Relaxed structures: Hf2VSe6

Sheets with different numbers of layers were taken from layered Hf2VSe6, stacked as in the bulk. Each sheet stands free in vacuum, and its atoms and in-plane lattice relaxed.

A sheet of Hf2VSe6 (C2/m), 2 layers, spin-polarized, relaxed in PBE+D3(BJ) (VASP):
18
Lattice="9.5087 0.0009 0 -0.6805 3.5314 0 0 0 22.2437" pbc="T T F"
Se 1.925 0.371 6.514
Se 4.743 2.745 6.462
Se 8.277 1.595 6.571
Hf 6.174 1.19 8.07
Hf 2.644 2.341 8.105
V 8.807 3.528 8.158
Se 4.082 0.787 9.712
Se 0.57 1.941 9.666
Se 6.851 3.151 9.701
Se 2.01 0.387 12.532
Se 8.069 1.555 12.543
Se 4.841 2.764 12.578
V 6.113 1.178 14.086
Hf 2.767 2.365 14.139
Hf 8.746 3.517 14.174
Se 4.167 0.803 15.73
Se 6.643 3.111 15.673
Se 0.668 1.96 15.782
